Relaxed structures: TaNbTe5

In TaNbTe5, every Ta atom was replaced by V, Sb or Bi. Each began in the structure of TaNbTe5, and the atoms and the lattice relaxed within its symmetry.

BiNbTe5 (Pm), held on the lattice of TaNbTe5, relaxed in PBE (VASP):
{"group": "Pm", "cell": {"a": 5.543, "b": 5.575, "c": 8.598, "beta": 107.68}, "sites": [["Bi", "1a", 0.8797, 0, 0.0766], ["Nb", "1a", 0.1717, 0, 0.81], ["Te", "1a", 0.009, 0, 0.4897], ["Te", "1a", 0.4183, 0, 0.3464], ["Te", "1a", 0.6262, 0, 0.7275], ["Te", "1b", 0.213, 0.5, 0.9022], ["Te", "1b", 0.6822, 0.5, 0.1476]]}
